Relaxed structures: Cu2HgGeSSe3

In Cu2HgGeSSe3, one Cu atom in 8 was replaced by Zn, Ag or Pt. All runs used one cell of 32 atoms, in which the atoms and the lattice relaxed.

Zn substituting for Cu in Cu2HgGeSSe3 (Cm), 1 in 8, relaxed in r2SCAN:
32
Lattice="-0.0038 8.2222 0.0015 -8.0675 -4.1064 5.4636 8.1458 4.1081 5.4352" pbc="T T T"
Cu -0.042 6.264 0.043
Se 0.212 4.093 1.108
S -0.177 -0.011 1.202
Ge -1.97 -0.031 2.615
Ge 2.088 4.124 2.627
Hg -1.995 4.174 2.632
Hg 1.972 8.219 2.71
Se -1.941 1.901 4.106
Se 2.065 2.237 4.128
Se 2.054 5.992 4.148
Se 6.101 6.331 4.14
Se 6.103 10.09 4.126
Se -6.063 -2.232 4.172
Se -1.992 6.341 4.164
Cu -4.034 -1.904 5.435
Zn -4.023 1.981 5.431
Cu 4.073 10.161 5.449
Cu 0.054 2.184 5.488
Cu 0.027 6.046 5.47
Cu 8.112 6.027 5.453
Cu 4.07 6.288 5.455
Se 4.295 4.11 6.536
Se -3.825 4.16 6.624
Se 0.292 8.223 6.553
S 3.96 8.225 6.627
S -4.139 -0.009 6.698
S -0.106 4.117 6.652
Hg 2.111 4.042 8.076
Ge -1.876 4.097 8.09
Ge 2.183 8.248 8.06
Hg -1.826 -0.003 8.175
Se 2.044 6.314 9.547

Zn substituting for Cu in Cu2HgGeSSe3 (Cm), 1 in 8, relaxed in PBEsol:
32
Lattice="-0.0024 8.1059 -0.0057 -8.003 -4.0544 5.4707 8.0824 4.0466 5.4376" pbc="T T T"
Cu -0.036 6.178 0.034
Se 0.19 4.039 1.104
S -0.143 -0.006 1.192
Ge -1.949 -0.045 2.619
Hg -1.997 4.098 2.614
Ge 2.069 4.06 2.643
Hg 1.967 8.08 2.658
Se -1.911 1.887 4.124
Se 2.048 2.163 4.146
Se 6.06 9.97 4.145
Se -6.016 -2.175 4.207
Se 2.038 5.932 4.178
Se -1.973 6.215 4.187
Se 6.056 6.209 4.169
Cu -3.999 -1.881 5.437
Zn -3.992 1.949 5.427
Cu 4.043 10.023 5.44
Cu 0.059 2.15 5.49
Cu 8.049 5.945 5.453
Cu 0.026 5.966 5.468
Cu 4.041 6.203 5.45
Se 4.245 4.058 6.526
Se -3.809 4.113 6.62
S -0.073 4.062 6.641
Se 0.266 8.107 6.552
S 3.952 8.114 6.612
S -4.082 -0.021 6.701
Hg 2.092 3.962 8.049
Hg -1.849 -0.013 8.142
Ge -1.85 4.025 8.102
Ge 2.168 8.125 8.071
Se 2.019 6.184 9.56

Ag substituting for Cu in Cu2HgGeSSe3 (Cm), 1 in 8, relaxed in r2SCAN:
32
Lattice="0.0026 8.1533 -0.0093 -8.0726 -4.0855 5.506 8.1625 4.073 5.4836" pbc="T T T"
Cu 0.004 1.914 0.004
Cu -0.028 6.22 0.033
Se 0.262 4.068 1.13
S -0.113 -0.009 1.213
Ge -1.906 0.01 2.614
Hg -2.002 4.139 2.597
Ge 2.106 4.035 2.688
Hg 2.063 8.148 2.697
Se -1.847 1.902 4.048
Se -1.985 6.309 4.149
Se -6.047 -2.22 4.161
Se 2.063 2.196 4.224
Se 2.065 5.927 4.182
Se 6.139 6.298 4.18
Se 6.131 10.005 4.215
Cu -4.03 -1.933 5.457
Ag -4.034 1.87 5.479
Cu 0.045 2.171 5.534
Cu 0.017 6 5.49
Cu 4.088 6.229 5.482
Cu 4.087 10.07 5.502
Se 4.351 4.079 6.613
Se 0.226 8.167 6.611
S -0.131 4.089 6.711
Se -3.783 4.174 6.72
S 3.93 8.145 6.694
S -4.151 -0.173 6.872
Hg 2.119 4.029 8.099
Ge 2.126 8.155 8.09
Hg -1.911 -0.025 8.242
Ge -1.887 4.089 8.169
Se 1.97 6.274 9.534

Ag substituting for Cu in Cu2HgGeSSe3 (Cm), 1 in 8, relaxed in PBEsol:
32
Lattice="0.0024 8.0873 -0.007 -8.0047 -4.0508 5.4734 8.0947 4.0413 5.4544" pbc="T T T"
Cu 0 1.9 0.005
Cu -0.033 6.172 0.034
Se 0.245 4.037 1.104
S -0.094 -0.006 1.193
Ge -1.89 0.007 2.609
Hg -1.986 4.103 2.573
Ge 2.094 4.009 2.676
Hg 2.038 8.084 2.669
Se -1.84 1.906 4.052
Se -1.968 6.234 4.15
Se -5.997 -2.181 4.161
Se 2.048 2.161 4.213
Se 2.048 5.904 4.179
Se 6.086 6.225 4.18
Se 6.075 9.946 4.209
Cu -3.995 -1.914 5.428
Ag -4.003 1.868 5.451
Cu 0.044 2.149 5.499
Cu 0.019 5.954 5.461
Cu 4.053 6.179 5.456
Cu 4.05 9.991 5.478
Se 4.298 4.047 6.561
Se 0.216 8.098 6.562
S 3.922 8.08 6.645
Se -3.765 4.14 6.665
S -0.107 4.054 6.655
S -4.094 -0.156 6.805
Hg 2.092 3.995 8.043
Ge -1.866 4.055 8.13
Ge 2.116 8.089 8.06
Hg -1.901 -0.021 8.177
Se 1.956 6.199 9.508

Pt substituting for Cu in Cu2HgGeSSe3 (Cm), 1 in 8, relaxed in r2SCAN:
32
Lattice="-0.0115 8.087 -0.0251 -8.0519 -4.0488 5.5635 8.0991 4.0149 5.4629" pbc="T T T"
Se 0.27 4.053 1.106
S -0.118 0.013 1.197
Ge -1.895 0.023 2.634
Hg -1.885 4 2.678
Ge 2.116 4.008 2.666
Hg 2.034 8.061 2.667
Se -2.01 6.24 4.136
Se 6.062 6.229 4.132
Se -6.035 -2.157 4.19
Se -2.095 1.842 4.173
Se 1.981 2.164 4.212
Se 2.036 5.875 4.178
Se 6.053 9.883 4.173
Cu 8.076 10.207 5.436
Cu -4.028 -1.878 5.518
Cu -0.099 2.151 5.463
Cu -0.024 5.928 5.474
Cu 4.045 6.182 5.491
Cu 3.998 9.972 5.462
Pt -4.283 1.758 5.738
Se -3.863 4.041 6.624
Se 4.308 4.03 6.598
Se 0.239 8.094 6.575
S -0.157 4.038 6.723
S 3.939 8.084 6.709
S -4.056 -0.142 6.944
Ge -1.94 4.024 8.143
Hg 2.105 4.035 8.1
Ge 2.133 8.095 8.08
Hg -1.745 -0.056 8.318
Se 2.003 6.233 9.621
Cu 0.038 1.886 11.002

Pt substituting for Cu in Cu2HgGeSSe3 (Cm), 1 in 8, relaxed in PBEsol:
32
Lattice="0.0135 8.0145 -0.0178 -7.9928 -4.0325 5.5144 8.073 4.0088 5.4704" pbc="T T T"
Cu 0.014 6.143 -0.008
Se 0.27 4.018 1.09
S -0.11 0.015 1.198
Ge -1.906 0.027 2.635
Hg -1.924 4.064 2.575
Hg 2.054 8.018 2.632
Ge 2.104 3.963 2.684
Se -1.94 1.923 4.134
Se -5.993 -2.168 4.193
Se -6.002 2.112 4.176
Se 2.021 2.12 4.244
Se 2.045 5.86 4.175
Se -1.969 6.179 4.168
Se 6.057 6.184 4.18
Se 6.07 9.864 4.218
Cu -4.002 -1.896 5.497
Pt -3.978 1.716 5.524
Cu -0.006 2.12 5.505
Cu 0.02 5.888 5.461
Cu 4.035 6.128 5.469
Cu 4.044 9.894 5.489
Se -3.796 3.97 6.577
Se 4.264 4.015 6.6
Se 0.227 8.011 6.578
S -0.119 4.015 6.689
S 3.938 8.005 6.687
S -4.042 -0.121 6.835
Ge -1.903 4.008 8.141
Hg 2.063 3.971 8.083
Ge 2.129 7.989 8.099
Hg -1.849 -0.03 8.236
Cu 0.073 1.875 10.972
